Relaxed structures: WReSSe3

Sheets with different numbers of (001) layers were taken from layered WReSSe3, stacked as in the bulk. Indices refer to the conventional cell of the ordered crystal (Pmn21). Each sheet stands free in vacuum, and its atoms and in-plane lattice relaxed.

WReSSe3 (Pmn21), relaxed in rVV10:
{"group": "Pmn2_1", "cell": {"a": 3.27, "b": 5.707, "c": 13.082}, "sites": [["Re", "2a", 0, 0.4332, 0.2467], ["S", "2a", 0, 0.4334, 0.6231], ["Se", "2a", 0, 0.0792, 0.1211], ["Se", "2a", 0, 0.0804, 0.3726], ["Se", "2a", 0, 0.4303, 0.8892], ["W", "2a", 0, 0.1201, 0.7473]]}

WReSSe3 (Pmn21), relaxed in r2SCAN+rVV10+SOC:
{"group": "Pmn2_1", "cell": {"a": 3.227, "b": 5.623, "c": 13.002}, "sites": [["Re", "2a", 0, 0.434, 0.2471], ["S", "2a", 0, 0.4319, 0.6247], ["Se", "2a", 0, 0.0811, 0.123], ["Se", "2a", 0, 0.0819, 0.3711], ["Se", "2a", 0, 0.4291, 0.8866], ["W", "2a", 0, 0.1176, 0.7474]]}

A sheet of WReSSe3 (Pmn21), 1 layer, relaxed in r2SCAN+D3(BJ):
6
Lattice="5.6645 0 0 0 3.2196 0 0 0 16.5073" pbc="T T F"
Se 0.411 1.61 6.592
Se 3.262 0 6.73
W 5.269 0 8.358
Re 2.163 1.61 8.352
S 3.257 0 9.768
Se 0.415 1.61 10.127

A sheet of WReSSe3 (Pmn21), 1 layer, relaxed in rVV10:
6
Lattice="5.739 0 0 0 3.2508 0 0 0 16.5073" pbc="T T F"
Se 0.415 1.625 6.541
Se 3.307 0 6.697
W 5.348 0 8.361
Re 2.178 1.625 8.356
S 3.304 0 9.79
Se 0.419 1.625 10.183

A sheet of WReSSe3 (Pmn21), 1 layer, relaxed in r2SCAN+rVV10+SOC:
6
Lattice="5.6558 0 0 0 3.2207 0 0 0 16.5073" pbc="T T F"
Se 0.409 1.61 6.59
Se 3.258 0 6.728
W 5.26 0 8.357
Re 2.162 1.61 8.352
S 3.253 0 9.771
Se 0.412 1.61 10.127

A sheet of WReSSe3 (Pmn21), 2 layers, relaxed in r2SCAN+D3(BJ):
12
Lattice="5.6226 0 0 0 3.2202 0 0 0 23.051" pbc="T T F"
Se 0.447 1.61 6.615
Se 3.271 0 6.742
W 5.259 0 8.375
Re 2.197 1.61 8.378
S 3.268 0 9.805
Se 0.446 1.61 10.146
Se 2.38 1.61 13.05
Se 5.131 0 13.273
Re 3.147 0 14.886
W 0.647 1.61 14.877
Se 5.136 0 16.489
S 2.405 1.61 16.478

A sheet of WReSSe3 (Pmn21), 2 layers, relaxed in rVV10:
12
Lattice="5.7062 0 0 0 3.2624 0 0 0 23.051" pbc="T T F"
Se 0.446 1.631 6.529
Se 3.315 0 6.667
W 5.337 0 8.335
Re 2.216 1.631 8.339
S 3.313 0 9.785
Se 0.446 1.631 10.154
Se 2.419 1.631 13.044
Se 5.213 0 13.287
Re 3.191 0 14.933
W 0.673 1.631 14.921
Se 5.221 0 16.565
S 2.446 1.631 16.557

A sheet of WReSSe3 (Pmn21), 2 layers, relaxed in r2SCAN+rVV10+SOC:
12
Lattice="5.6284 0 0 0 3.2231 0 0 0 23.051" pbc="T T F"
Se 0.442 1.612 6.597
Se 3.271 0 6.726
W 5.261 0 8.358
Re 2.195 1.612 8.36
S 3.269 0 9.789
Se 0.441 1.612 10.13
Se 2.388 1.612 13.068
Se 5.141 0 13.291
Re 3.153 0 14.901
W 0.653 1.612 14.894
Se 5.146 0 16.504
S 2.41 1.612 16.497
